Orthorhombic Ni3Cd3AlAs from first principles

Ni3Cd3AlAs was built from Pt3Cd3AlAs (Pmm2; itself made from Ag3Sn by substitution) by replacing Pt by Ni.

The geometry is from PBEsol (VASP, 450 eV cutoff) under symmetry constraints. Values from the machine-learned potential SevenNet-0 follow a separate relaxation.

Computing times, on virtual CPUs of a shared server
Method | k-points | One run
PBEsol (VASP) | 10×4×8 | 3.4 min on 1 CPU
r2SCAN+rVV10 (VASP) | 10×4×8 | 7 min on 6 CPUs
SevenNet-0 | n/a | under 1 s on 1 CPU
One run is the wall time to compute the 8-atom cell from scratch, at fixed geometry with those k-points, plus any analysis of its bands, orbitals and charges, which differs between methods.

A machine-learned potential finds that this structure, once disturbed, distorts and gains at least 64 meV per atom. The density of states is a broadened average over interpolated bands, and can be 20% or more from the value at the Fermi level itself. The properties listed below are for a state with no moment on Ni.

The crystal is orthorhombic (Pmm2). Its primitive cell in JSON:
{"lattice_angstrom": [[3.5685, 0.0, 0.0], [0.0, 8.2966, 0.0], [0.0, 0.0, 4.1363]], "species": ["Al", "As", "Cd", "Cd", "Cd", "Ni", "Ni", "Ni"], "fractional": [[0.0, 0.0, 0.2239], [0.5, 0.5, 0.8584], [0.0, 0.5, 0.3283], [0.0, 0.2296, 0.7281], [0.0, 0.7704, 0.7281], [0.5, 0.0, 0.7037], [0.5, 0.2117, 0.2147], [0.5, 0.7883, 0.2147]]}

Formation energy (eV/atom): PBEsol gives −0.016, SevenNet-0 gives −0.042
Volume per atom (Å³): PBEsol gives 15.31, SevenNet-0 gives 15.99
Density of states at E_F (states/eV per atom): PBEsol gives 0.38

It has no band gap in PBEsol, and the states at the Fermi level are mainly Ni d.

At 0 K, SevenNet-0 finds it unstable against strain.